Relaxed structures: BeO

In BeO, one Be atom in 24 was replaced by Si or Sb. All runs used one cell of 48 atoms, in which the atoms and the lattice relaxed.

Si substituting for Be in BeO (P63mc), 1 in 24, relaxed in r2SCAN (VASP):
{"group": "R3", "cell": {"a": 9.383, "c": 13.529}, "sites": [["Be", "3a", 0, 0, 0.171], ["Be", "3a", 0, 0, 0.5243], ["Be", "9b", 0.0002, 0.8317, 0.6589], ["Be", "9b", 0.0004, 0.8313, 0.0095], ["Be", "9b", 0.0007, 0.4997, 0.1627], ["Be", "9b", 0.0008, 0.3314, 0.6671], ["Be", "9b", 0.0024, 0.5022, 0.8317], ["Be", "9b", 0.1643, 0.1635, 0.3353], ["Be", "9b", 0.1662, 0.3367, 0.8356], ["O", "3a", 0, 0, 0.0464], ["O", "3a", 0, 0, 0.3702], ["O", "3a", 0, 0, 0.6462], ["O", "9b", 0.0005, 0.4972, 0.7086], ["O", "9b", 0.0009, 0.3353, 0.2079], ["O", "9b", 0.0011, 0.8196, 0.5324], ["O", "9b", 0.0014, 0.8317, 0.8872], ["O", "9b", 0.0031, 0.5026, 0.3776], ["O", "9b", 0.1669, 0.1649, 0.208], ["O", "9b", 0.1681, 0.8313, 0.3723], ["Si", "3a", 0, 0, 0.8335]]}

Si substituting for Be in BeO (P63mc), 1 in 24, relaxed in PBEsol (VASP):
{"group": "R3", "cell": {"a": 9.391, "c": 13.481}, "sites": [["Be", "3a", 0, 0, 0.5046], ["Be", "3a", 0, 0, 0.8532], ["Be", "9b", 0.0003, 0.8313, 0.9911], ["Be", "9b", 0.0003, 0.8316, 0.3427], ["Be", "9b", 0.001, 0.3314, 0.0004], ["Be", "9b", 0.0032, 0.5021, 0.1654], ["Be", "9b", 0.1649, 0.1639, 0.6693], ["Be", "9b", 0.1663, 0.3361, 0.1691], ["Be", "9b", 0.1665, 0.3341, 0.8293], ["O", "3a", 0, 0, 0.38], ["O", "3a", 0, 0, 0.7073], ["O", "3a", 0, 0, 0.9793], ["O", "9b", 0.0007, 0.3353, 0.5416], ["O", "9b", 0.0008, 0.4971, 0.0422], ["O", "9b", 0.001, 0.8188, 0.8658], ["O", "9b", 0.0013, 0.8312, 0.2201], ["O", "9b", 0.0032, 0.5027, 0.711], ["O", "9b", 0.1666, 0.1645, 0.5424], ["O", "9b", 0.1682, 0.8313, 0.7056], ["Si", "3a", 0, 0, 0.1638]]}

Si substituting for Be in BeO (P63mc), 1 in 24, relaxed in mBEEF (VASP):
{"group": "R3", "cell": {"a": 9.37, "c": 13.52}, "sites": [["Be", "3a", 0, 0, 0.1709], ["Be", "3a", 0, 0, 0.5267], ["Be", "9b", 0.0001, 0.8316, 0.6593], ["Be", "9b", 0.0004, 0.8313, 0.0095], ["Be", "9b", 0.0005, 0.3313, 0.6671], ["Be", "9b", 0.0009, 0.4996, 0.1627], ["Be", "9b", 0.0019, 0.5021, 0.8316], ["Be", "9b", 0.1642, 0.1634, 0.3348], ["Be", "9b", 0.166, 0.3364, 0.8354], ["O", "3a", 0, 0, 0.0463], ["O", "3a", 0, 0, 0.3685], ["O", "3a", 0, 0, 0.6473], ["O", "9b", 0.0003, 0.4972, 0.7085], ["O", "9b", 0.0009, 0.3324, 0.5412], ["O", "9b", 0.0012, 0.8204, 0.5328], ["O", "9b", 0.0012, 0.8317, 0.8871], ["O", "9b", 0.0031, 0.5024, 0.3775], ["O", "9b", 0.1673, 0.1654, 0.2076], ["O", "9b", 0.1679, 0.8314, 0.3724], ["Si", "3a", 0, 0, 0.834]]}

Sb substituting for Be in BeO (P63mc), 1 in 24, spin-polarized, relaxed in r2SCAN (VASP):
{"group": "R3", "cell": {"a": 9.504, "c": 13.489}, "sites": [["Be", "3a", 0, 0, 0.1663], ["Be", "3a", 0, 0, 0.4973], ["Be", "9b", 0.0003, 0.4964, 0.8328], ["Be", "9b", 0.0005, 0.3313, 0.6686], ["Be", "9b", 0.0011, 0.825, 0.0076], ["Be", "9b", 0.0073, 0.5073, 0.1662], ["Be", "9b", 0.1617, 0.6673, 0.3219], ["Be", "9b", 0.1651, 0.1646, 0.3329], ["Be", "9b", 0.1692, 0.8274, 0.8377], ["O", "3a", 0, 0, 0.0375], ["O", "3a", 0, 0, 0.3721], ["O", "3a", 0, 0, 0.6696], ["O", "9b", 0.0025, 0.3337, 0.5432], ["O", "9b", 0.0051, 0.5028, 0.3789], ["O", "9b", 0.0051, 0.8417, 0.2066], ["O", "9b", 0.1243, 0.6667, 0.5578], ["O", "9b", 0.1636, 0.3362, 0.0437], ["O", "9b", 0.1649, 0.8303, 0.3722], ["O", "9b", 0.1684, 0.1633, 0.5331], ["Sb", "3a", 0, 0, 0.8233]]}

Sb substituting for Be in BeO (P63mc), 1 in 24, spin-polarized, relaxed in PBEsol (VASP):
{"group": "R3", "cell": {"a": 9.502, "c": 13.482}, "sites": [["Be", "3a", 0, 0, 0.4993], ["Be", "3a", 0, 0, 0.8305], ["Be", "9b", 0.0003, 0.4967, 0.1663], ["Be", "9b", 0.0004, 0.3311, 0.0018], ["Be", "9b", 0.001, 0.8252, 0.3413], ["Be", "9b", 0.007, 0.5066, 0.4991], ["Be", "9b", 0.1611, 0.6669, 0.6555], ["Be", "9b", 0.1655, 0.1646, 0.6661], ["Be", "9b", 0.1695, 0.8281, 0.1709], ["O", "3a", 0, 0, 0.0027], ["O", "3a", 0, 0, 0.3711], ["O", "3a", 0, 0, 0.7054], ["O", "9b", 0.0025, 0.3337, 0.8766], ["O", "9b", 0.005, 0.8416, 0.5399], ["O", "9b", 0.0052, 0.5027, 0.7123], ["O", "9b", 0.1242, 0.6669, 0.8913], ["O", "9b", 0.1635, 0.3362, 0.377], ["O", "9b", 0.1649, 0.8303, 0.7056], ["O", "9b", 0.1683, 0.1634, 0.8663], ["Sb", "3a", 0, 0, 0.1569]]}

Sb substituting for Be in BeO (P63mc), 1 in 24, spin-polarized, relaxed in mBEEF (VASP):
{"group": "R3", "cell": {"a": 9.492, "c": 13.466}, "sites": [["Be", "3a", 0, 0, 0.4997], ["Be", "3a", 0, 0, 0.8307], ["Be", "9b", 0.0003, 0.4967, 0.1662], ["Be", "9b", 0.0004, 0.3313, 0.0019], ["Be", "9b", 0.0011, 0.8253, 0.3409], ["Be", "9b", 0.007, 0.5069, 0.4996], ["Be", "9b", 0.1616, 0.6673, 0.6556], ["Be", "9b", 0.1652, 0.1646, 0.6662], ["Be", "9b", 0.1692, 0.8278, 0.1709], ["O", "3a", 0, 0, 0.0031], ["O", "3a", 0, 0, 0.3713], ["O", "3a", 0, 0, 0.7055], ["O", "9b", 0.0023, 0.3336, 0.8765], ["O", "9b", 0.0048, 0.8414, 0.54], ["O", "9b", 0.0049, 0.5026, 0.712], ["O", "9b", 0.1248, 0.6667, 0.8909], ["O", "9b", 0.1637, 0.3361, 0.377], ["O", "9b", 0.1649, 0.8305, 0.7056], ["O", "9b", 0.1683, 0.1635, 0.8666], ["Sb", "3a", 0, 0, 0.1563]]}
